Relaxed structures: Hf4SiC2

One point defect at a time was put into Hf4SiC2: Si vacancy; Hf vacancy (16-fold site); Hf vacancy (3-fold site). The perfect cell has 28 atoms. Its lattice was held, and the atoms relaxed.

Hf4SiC2 (P21/m), relaxed in r2SCAN:
{"group": "P2_1/m", "cell": {"a": 3.376, "b": 11.53, "c": 5.799, "beta": 106.92}, "sites": [["C", "4f", 0.364, 0.0611, 0.7281], ["Hf", "2a", 0, 0, 0], ["Hf", "2e", 0.4265, 0.25, 0.8529], ["Hf", "4f", 0.2642, 0.6091, 0.5284], ["Si", "2e", 0.1083, 0.25, 0.2165]]}

Hf4SiC2 (P21/m), relaxed in PBEsol:
{"group": "P2_1/m", "cell": {"a": 3.344, "b": 11.475, "c": 5.763, "beta": 106.86}, "sites": [["C", "4f", 0.3642, 0.0611, 0.7286], ["Hf", "2a", 0, 0, 0], ["Hf", "2e", 0.4259, 0.25, 0.8518], ["Hf", "4f", 0.2643, 0.6089, 0.5285], ["Si", "2e", 0.1087, 0.25, 0.2173]]}

A neutral Si vacancy in Hf4SiC2 (P21/m), 28-atom cell, relaxed in r2SCAN:
27
Lattice="-1.6878 5.5478 0 6.7511 0 0 -3.3756 0 -11.5299" pbc="T T T"
Hf -1.681 5.542 -11.522
C -3.369 4.035 -10.798
C -0.007 4.029 -10.808
Hf -1.713 2.629 -10.23
Hf 1.722 2.61 -10.239
Si 0.014 1.196 -8.647
Hf 0.137 4.843 -8.647
Hf -3.522 4.895 -8.647
Hf -1.713 2.629 -7.065
Hf 1.722 2.61 -7.056
C -0.007 4.029 -6.487
C 3.382 4.035 -6.497
Hf -1.681 5.542 -5.773
Hf 1.672 5.504 -5.676
C -1.687 1.505 -5.093
C 1.686 1.496 -5.074
Hf 0 2.907 -4.545
Hf 3.375 2.915 -4.527
Hf 1.688 0.819 -2.878
Hf 5.064 0.819 -2.887
Si -1.688 4.321 -2.868
Si 1.688 4.321 -2.897
Hf 0 2.915 -1.238
Hf 3.376 2.907 -1.22
C 1.688 1.505 -0.672
C 5.061 1.496 -0.691
Hf 5.048 5.504 -0.089

A neutral Si vacancy in Hf4SiC2 (P21/m), 28-atom cell, relaxed in PBEsol:
27
Lattice="-1.6718 5.5149 0 6.6871 0 0 -3.3436 0 -11.4751" pbc="T T T"
Hf -1.666 5.509 -11.466
C -3.34 4.017 -10.74
C -0.004 4.005 -10.749
Hf -1.697 2.611 -10.178
Hf 1.706 2.589 -10.188
Si 0.014 1.185 -8.606
Hf 0.14 4.815 -8.606
Hf -3.491 4.866 -8.606
Hf -1.697 2.611 -7.035
Hf 1.706 2.589 -7.025
C -0.004 4.005 -6.463
C 3.347 4.017 -6.473
Hf -1.666 5.509 -5.746
Hf 1.657 5.471 -5.647
C -1.672 1.494 -5.072
C 1.67 1.486 -5.052
Hf -0.001 2.891 -4.529
Hf 3.344 2.899 -4.513
Hf 1.671 0.823 -2.863
Hf 5.015 0.823 -2.874
Si -1.672 4.291 -2.856
Si 1.672 4.291 -2.881
Hf 0 2.899 -1.225
Hf 3.343 2.891 -1.209
C 1.671 1.494 -0.665
C 5.014 1.486 -0.685
Hf 5.001 5.471 -0.09

A neutral Hf vacancy (16-fold site) in Hf4SiC2 (P21/m), 28-atom cell, relaxed in r2SCAN:
27
Lattice="-1.6878 5.5478 0 6.7511 0 0 -3.3756 0 -11.5299" pbc="T T T"
Hf -0.022 0.013 -11.511
Hf -5.041 5.534 -11.524
C -3.385 4.034 -10.937
C 0.007 4.046 -10.784
Hf 1.733 2.627 -10.239
Hf -1.735 2.694 -10.249
Si -0.137 1.08 -8.647
Si 3.518 1.066 -8.647
Hf 0.007 4.797 -8.647
Hf 1.733 2.627 -7.056
Hf -1.735 2.694 -7.046
C 0.007 4.046 -6.511
C 3.366 4.034 -6.358
Hf -0.022 0.013 -5.784
Hf 1.71 5.534 -5.771
C -1.683 1.523 -5.106
C 1.682 1.516 -5.102
Hf -0.003 2.933 -4.532
Hf 3.379 2.911 -4.479
Hf 1.687 0.819 -2.891
Hf 5.062 0.819 -2.874
Si -1.688 4.349 -2.87
Si 1.687 4.349 -2.895
Hf 0.003 2.911 -1.286
Hf 3.373 2.933 -1.233
C 1.692 1.523 -0.659
C 5.058 1.516 -0.663

A neutral Hf vacancy (16-fold site) in Hf4SiC2 (P21/m), 28-atom cell, relaxed in PBEsol:
27
Lattice="-1.6718 5.5149 0 6.6871 0 0 -3.3436 0 -11.4751" pbc="T T T"
Hf -0.02 0.013 -11.456
Hf -4.995 5.506 -11.464
C -3.354 4.014 -10.862
C 0.009 4.024 -10.731
Hf 1.712 2.602 -10.184
Hf -1.713 2.674 -10.201
Si -0.167 1.046 -8.606
Si 3.513 1.041 -8.606
Hf 0.01 4.772 -8.606
Hf 1.712 2.602 -7.029
Hf -1.713 2.674 -7.011
C 0.009 4.024 -6.482
C 3.333 4.014 -6.351
Hf -0.02 0.013 -5.756
Hf 1.692 5.506 -5.749
C -1.669 1.516 -5.08
C 1.668 1.508 -5.078
Hf -0.001 2.918 -4.516
Hf 3.344 2.903 -4.469
Hf 1.67 0.828 -2.874
Hf 5.014 0.828 -2.864
Si -1.672 4.321 -2.861
Si 1.671 4.321 -2.876
Hf 0.001 2.903 -1.268
Hf 3.342 2.918 -1.222
C 1.674 1.516 -0.658
C 5.011 1.508 -0.659

A neutral Hf vacancy (3-fold site) in Hf4SiC2 (P21/m), 28-atom cell, relaxed in r2SCAN:
27
Lattice="-1.6878 5.5478 0 6.7511 0 0 -3.3756 0 -11.5299" pbc="T T T"
C -3.379 4.044 -10.85
C -0.003 4.03 -10.853
Hf -1.705 2.614 -10.265
Hf 1.7 2.63 -10.274
Hf -3.368 4.767 -8.68
Si 3.352 1.211 -8.61
Si 0.025 1.266 -8.598
Hf -0.005 4.694 -8.642
Hf -1.761 2.639 -6.919
Hf 1.775 2.671 -6.904
C 3.383 4.131 -6.53
C 0.001 4.009 -6.42
Hf -1.691 5.514 -5.765
Hf 3.399 0.076 -5.726
C -1.587 1.402 -5.076
C 1.615 1.411 -5.078
Hf 0.035 2.878 -4.477
Si -1.789 4.27 -2.954
Hf 1.656 0.745 -2.918
Hf 5.063 0.878 -2.909
Si 1.751 4.347 -2.896
Hf 3.359 2.934 -1.254
Hf 0.006 2.965 -1.297
C 1.683 1.512 -0.71
C 5.056 1.522 -0.696
Hf 0 0.022 -0.041
Hf 3.369 0.008 -0.04

A neutral Hf vacancy (3-fold site) in Hf4SiC2 (P21/m), 28-atom cell, relaxed in PBEsol:
27
Lattice="-1.6718 5.5149 0 6.6871 0 0 -3.3436 0 -11.4751" pbc="T T T"
C -3.347 4.023 -10.799
C -0.003 4.011 -10.797
Hf -1.688 2.597 -10.222
Hf 1.683 2.615 -10.229
Si 3.323 1.212 -8.568
Hf -3.333 4.733 -8.635
Hf -0.005 4.667 -8.597
Si 0.025 1.266 -8.546
Hf -1.736 2.622 -6.882
Hf 1.754 2.65 -6.866
C 3.351 4.106 -6.485
C 0.004 3.994 -6.393
Hf 3.367 0.065 -5.702
Hf -1.671 5.486 -5.744
C -1.581 1.41 -5.045
C 1.612 1.411 -5.039
Hf 0.034 2.866 -4.456
Si -1.798 4.227 -2.972
Hf 1.636 0.728 -2.904
Hf 5.01 0.878 -2.895
Si 1.754 4.306 -2.908
Hf 0.005 2.951 -1.293
Hf 3.328 2.912 -1.243
C 1.664 1.501 -0.712
C 5.01 1.514 -0.695
Hf -0.004 0.022 -0.031
Hf 3.34 0.007 -0.031
